Relaxed structures: CuGaSTe

Films of CuGaSTe with (010) faces were cut to different thicknesses. Each has the bulk's composition, and bare surfaces. Indices refer to the conventional cell of the ordered crystal (Cc). On the tetragonal axes of the simpler crystal in which Cu and Ga aren't told apart, (010) is of the type {110}. The in-plane lattice was held at the bulk's, and all atoms relaxed.

CuGaSTe (Cc), relaxed in PBEsol (GPAW):
{"group": "Cc", "cell": {"a": 7.983, "b": 7.984, "c": 6.842, "beta": 124.91}, "sites": [["Cu", "4a", 0.4997, 0.3486, 0.5004], ["Ga", "4a", 0.4571, 0.1095, 0.0004], ["S", "4a", 0.3453, 0.1275, 0.251], ["Te", "4a", 0.3566, 0.3836, 0.7497]]}

The (010) surface of CuGaSTe (Cc), 4.0 Å film, relaxed in HSE06 (VASP):
8
Lattice="6.9908 0.044 0 -2.224 6.4758 0 0 0 15.2434" pbc="T T F"
Te 0.2 2.465 6.388
S 2.853 5.777 6.435
Ga 2.244 3.821 7.214
Cu 4.748 6.45 7.405
Cu 1.252 6.428 7.838
Ga -1.251 3.799 8.029
S -0.643 5.755 8.809
Te 3.696 2.487 8.856

The (010) surface of CuGaSTe (Cc), 4.0 Å film, relaxed in PBEsol (GPAW):
8
Lattice="6.9297 0 0 -2.2453 6.4636 0 0 0 15.2434" pbc="T T F"
Te 0.142 2.404 6.403
S 2.852 5.77 6.435
Ga 2.122 3.824 7.284
Cu -2.204 6.377 7.411
Cu 1.261 6.377 7.832
Ga 5.587 3.824 7.959
Te 3.607 2.404 8.841
S -0.613 5.77 8.808

The (010) surface of CuGaSTe (Cc), 4.0 Å film, relaxed in r2SCAN (VASP):
8
Lattice="6.9545 0.0136 0 -2.2407 6.4781 0 0 0 15.2434" pbc="T T F"
Te 0.165 2.445 6.393
S 2.852 5.773 6.441
Ga 2.159 3.843 7.271
Cu 4.737 6.386 7.405
Cu 1.26 6.38 7.838
Ga -1.319 3.836 7.972
S -0.626 5.766 8.803
Te 3.642 2.452 8.85

The (010) surface of CuGaSTe (Cc), 8.0 Å film, relaxed in HSE06 (VASP):
16
Lattice="6.9908 0.044 0 -2.224 6.4758 0 0 0 19.2354" pbc="T T F"
S 2.659 5.883 6.341
Te 0.135 2.608 6.43
Ga 2.309 3.865 7.044
Cu 6.828 0.123 7.192
Cu 1.416 6.356 8.215
Te 3.696 2.473 8.701
Ga -0.864 3.428 8.691
S -0.856 5.768 8.667
Ga 0.248 0.19 10.544
Te 2.584 5.71 10.534
S 0.256 2.531 10.569
Cu 2.528 3.119 11.021
Cu 5.716 3.361 12.043
Ga 3.421 0.628 12.192
Te -0.977 5.846 12.806
S 3.771 2.645 12.894

The (010) surface of CuGaSTe (Cc), 8.0 Å film, relaxed in PBEsol (GPAW):
16
Lattice="6.9297 0 0 -2.2453 6.4636 0 0 0 19.2354" pbc="T T F"
S 2.625 5.896 6.356
Te 0.094 2.559 6.466
Ga 2.231 3.865 7.144
Cu 6.766 0.115 7.253
Cu 1.391 6.281 8.222
S -0.853 5.774 8.611
Ga -0.881 3.412 8.726
Te 3.625 2.383 8.753
Ga 0.242 0.181 10.51
Te 2.502 5.615 10.483
S 0.27 2.542 10.624
Cu 2.514 3.049 11.013
Cu 5.643 3.347 11.983
Ga 3.354 0.633 12.091
Te -1.029 5.791 12.77
S 3.747 2.665 12.879

The (010) surface of CuGaSTe (Cc), 8.0 Å film, relaxed in r2SCAN (VASP):
16
Lattice="6.9545 0.0136 0 -2.2407 6.4781 0 0 0 19.2354" pbc="T T F"
Te 0.109 2.587 6.437
S 2.643 5.894 6.367
Ga 2.258 3.876 7.086
Cu 6.8 0.117 7.229
Cu 1.402 6.3 8.233
S -0.866 5.777 8.644
Te 3.648 2.424 8.705
Ga -0.881 3.428 8.703
Ga 0.239 0.189 10.533
Te 2.527 5.663 10.53
S 0.254 2.538 10.591
Cu 2.522 3.061 11.003
Cu 5.68 3.356 12.006
Ga 3.379 0.637 12.15
Te -1.012 5.826 12.798
S 3.763 2.655 12.868

The (010) surface of CuGaSTe (Cc), 12.0 Å film, relaxed in HSE06 (VASP):
24
Lattice="6.9908 0.044 0 -2.224 6.4758 0 0 0 23.2273" pbc="T T F"
Te 0.107 2.635 6.399
S 2.637 5.913 6.351
Ga 2.278 3.886 7.023
Cu 6.82 0.154 7.167
Cu 1.394 6.386 8.216
S -0.856 5.783 8.625
Te 3.662 2.492 8.672
Ga -0.908 3.443 8.661
Ga 0.272 0.231 10.483
S 0.186 2.556 10.54
Te 2.595 5.804 10.55
Cu 2.416 3.214 10.852
Cu -1.08 3.192 12.376
Ga 3.768 0.253 12.744
S 3.682 2.578 12.688
Te -0.901 5.782 12.677
Te 0.166 2.47 14.555
Ga 2.587 3.465 14.567
S 2.639 5.805 14.602
Cu -2.101 6.364 15.011
Cu 3.324 0.132 16.06
Ga -1.218 3.864 16.204
Te 3.602 2.657 16.828
S -0.858 5.891 16.877

The (010) surface of CuGaSTe (Cc), 12.0 Å film, relaxed in PBEsol (GPAW):
24
Lattice="6.9297 0 0 -2.2453 6.4636 0 0 0 23.2273" pbc="T T F"
Te 0.067 2.584 6.439
S 2.613 5.929 6.399
Ga 2.202 3.882 7.131
Cu 6.768 0.15 7.263
Cu 1.37 6.319 8.248
S -0.848 5.786 8.605
Te 3.584 2.409 8.736
Ga -0.933 3.423 8.693
Ga 0.278 0.232 10.489
Te 2.518 5.725 10.531
S 0.175 2.577 10.604
Cu 2.361 3.18 10.852
Cu -1.104 3.179 12.375
S 3.64 2.577 12.623
Ga 3.743 0.232 12.739
Te -0.947 5.725 12.696
Te 0.119 2.409 14.491
Ga 2.532 3.423 14.534
S 2.617 5.786 14.622
Cu -2.094 6.319 14.98
Cu 3.303 0.15 15.965
Ga -1.263 3.882 16.096
Te 3.532 2.584 16.788
S -0.852 5.929 16.829

The (010) surface of CuGaSTe (Cc), 12.0 Å film, relaxed in r2SCAN (VASP):
24
Lattice="6.9545 0.0136 0 -2.2407 6.4781 0 0 0 23.2273" pbc="T T F"
Te 0.084 2.62 6.408
S 2.632 5.929 6.384
Ga 2.234 3.902 7.07
Cu 6.804 0.161 7.207
Cu 1.376 6.344 8.228
S -0.862 5.789 8.606
Te 3.606 2.451 8.694
Ga -0.927 3.438 8.675
Ga 0.276 0.228 10.475
Te 2.543 5.757 10.55
S 0.17 2.559 10.568
Cu 2.374 3.181 10.86
Cu 5.851 3.188 12.367
S 3.647 2.566 12.659
Te -0.934 5.75 12.678
Ga 3.754 0.235 12.752
Te 0.129 2.444 14.533
Ga 2.55 3.445 14.552
S 2.616 5.796 14.621
Cu -2.101 6.338 14.999
Cu 3.327 0.154 16.02
Ga -1.244 3.895 16.157
Te 3.561 2.626 16.82
S -0.845 5.922 16.843
